Relaxed structures: CoB

In CoB, a fraction x of the Co atoms was replaced by Ni. Every composition used one cell of 8 atoms with 4 of these sites, and the atoms and the lattice relaxed.

CoB (Pnma), relaxed in optPBE-vdW (VASP):
{"group": "Pnma", "cell": {"a": 5.207, "b": 3.064, "c": 3.925}, "sites": [["B", "4c", 0.0317, 0.25, 0.6232], ["Co", "4c", 0.1766, 0.25, 0.1258]]}

CoB (Pnma), relaxed in r2SCAN+rVV10 (our DFT code):
{"group": "Pnma", "cell": {"a": 5.1, "b": 3.041, "c": 3.876}, "sites": [["B", "4c", 0.0324, 0.25, 0.6256], ["Co", "4c", 0.1771, 0.25, 0.1277]]}

Co3NiB4 (Pm), relaxed in r2SCAN (our DFT code):
{"group": "Pm", "cell": {"a": 3.868, "b": 2.99, "c": 5.293, "beta": 90.56}, "sites": [["B", "1a", 0.123, 0, 0.4737], ["B", "1a", 0.3807, 0, 0.962], ["B", "1b", 0.6246, 0.5, 0.0299], ["B", "1b", 0.8723, 0.5, 0.5355], ["Co", "1a", 0.6216, 0, 0.3201], ["Co", "1a", 0.8791, 0, 0.8232], ["Co", "1b", 0.3767, 0.5, 0.6777], ["Ni", "1b", 0.1219, 0.5, 0.1778]]}

Co3NiB4 (Pm), relaxed in PBEsol (our DFT code):
{"group": "Pm", "cell": {"a": 3.868, "b": 2.994, "c": 5.257, "beta": 90.56}, "sites": [["B", "1a", 0.1239, 0, 0.4734], ["B", "1a", 0.3799, 0, 0.9619], ["B", "1b", 0.6251, 0.5, 0.0302], ["B", "1b", 0.8718, 0.5, 0.5357], ["Co", "1a", 0.6224, 0, 0.3201], ["Co", "1a", 0.8783, 0, 0.823], ["Co", "1b", 0.3762, 0.5, 0.6777], ["Ni", "1b", 0.1224, 0.5, 0.1781]]}

Co3NiB4 (Pm), relaxed in optPBE-vdW (VASP):
{"group": "Pm", "cell": {"a": 3.911, "b": 3.01, "c": 5.39, "beta": 90.61}, "sites": [["B", "1a", 0.1206, 0, 0.4748], ["B", "1a", 0.3835, 0, 0.9624], ["B", "1b", 0.622, 0.5, 0.029], ["B", "1b", 0.8744, 0.5, 0.535], ["Co", "1a", 0.6201, 0, 0.3206], ["Co", "1a", 0.881, 0, 0.8238], ["Co", "1b", 0.3785, 0.5, 0.677], ["Ni", "1b", 0.1199, 0.5, 0.1774]]}

CoNiB2 (Pmc21), relaxed in r2SCAN (our DFT code):
{"group": "Pmc2_1", "cell": {"a": 2.967, "b": 3.877, "c": 5.387}, "sites": [["B", "2a", 0, 0.3773, 0.0327], ["B", "2b", 0.5, 0.1323, 0.9684], ["Co", "2b", 0.5, 0.3689, 0.3211], ["Ni", "2a", 0, 0.1269, 0.6778]]}

CoNiB2 (Pmc21), relaxed in optPBE-vdW (VASP):
{"group": "Pmc2_1", "cell": {"a": 2.988, "b": 3.92, "c": 5.488}, "sites": [["B", "2a", 0, 0.3746, 0.0319], ["B", "2b", 0.5, 0.1355, 0.9693], ["Co", "2b", 0.5, 0.3671, 0.3216], ["Ni", "2a", 0, 0.1291, 0.6772]]}

CoNiB2 (Pmc21), relaxed in r2SCAN+rVV10 (our DFT code):
{"group": "Pmc2_1", "cell": {"a": 2.962, "b": 3.872, "c": 5.373}, "sites": [["B", "2a", 0, 0.3777, 0.0329], ["B", "2b", 0.5, 0.1318, 0.9681], ["Co", "2b", 0.5, 0.3689, 0.3211], ["Ni", "2a", 0, 0.1269, 0.6778]]}

CoNiB2 (Pmc21), relaxed in HSE06 (our DFT code):
{"group": "Pmc2_1", "cell": {"a": 2.96, "b": 3.861, "c": 5.354}, "sites": [["B", "2a", 0, 0.3816, 0.0329], ["B", "2b", 0.5, 0.1317, 0.9687], ["Co", "2b", 0.5, 0.3723, 0.3217], ["Ni", "2a", 0, 0.1232, 0.6767]]}

CoNi3B4 (Pm), relaxed in r2SCAN (our DFT code):
{"group": "Pm", "cell": {"a": 3.903, "b": 2.962, "c": 5.421, "beta": 90.38}, "sites": [["B", "1a", 0.1243, 0, 0.4723], ["B", "1a", 0.381, 0, 0.9612], ["B", "1b", 0.6133, 0.5, 0.0297], ["B", "1b", 0.8791, 0.5, 0.5356], ["Co", "1b", 0.3812, 0.5, 0.6767], ["Ni", "1a", 0.6221, 0, 0.3193], ["Ni", "1a", 0.881, 0, 0.8237], ["Ni", "1b", 0.118, 0.5, 0.1813]]}

CoNi3B4 (Pm), relaxed in optPBE-vdW (VASP):
{"group": "Pm", "cell": {"a": 3.947, "b": 2.984, "c": 5.527, "beta": 90.52}, "sites": [["B", "1a", 0.1213, 0, 0.4736], ["B", "1a", 0.3852, 0, 0.9617], ["B", "1b", 0.6091, 0.5, 0.0287], ["B", "1b", 0.8823, 0.5, 0.5347], ["Co", "1b", 0.3835, 0.5, 0.6764], ["Ni", "1a", 0.6195, 0, 0.3201], ["Ni", "1a", 0.8837, 0, 0.8241], ["Ni", "1b", 0.1154, 0.5, 0.1807]]}

NiB (Pnma), relaxed in r2SCAN (our DFT code):
{"group": "Pnma", "cell": {"a": 5.453, "b": 2.957, "c": 3.93}, "sites": [["B", "4c", 0.0342, 0.25, 0.6164], ["Ni", "4c", 0.1793, 0.25, 0.1172]]}

NiB (Pnma), relaxed in optPBE-vdW (VASP):
{"group": "Pnma", "cell": {"a": 5.562, "b": 2.979, "c": 3.976}, "sites": [["B", "4c", 0.0331, 0.25, 0.6123], ["Ni", "4c", 0.1787, 0.25, 0.1145]]}

NiB (Pnma), relaxed in r2SCAN+rVV10 (our DFT code):
{"group": "Pnma", "cell": {"a": 5.439, "b": 2.953, "c": 3.922}, "sites": [["B", "4c", 0.0344, 0.25, 0.617], ["Ni", "4c", 0.1792, 0.25, 0.1171]]}
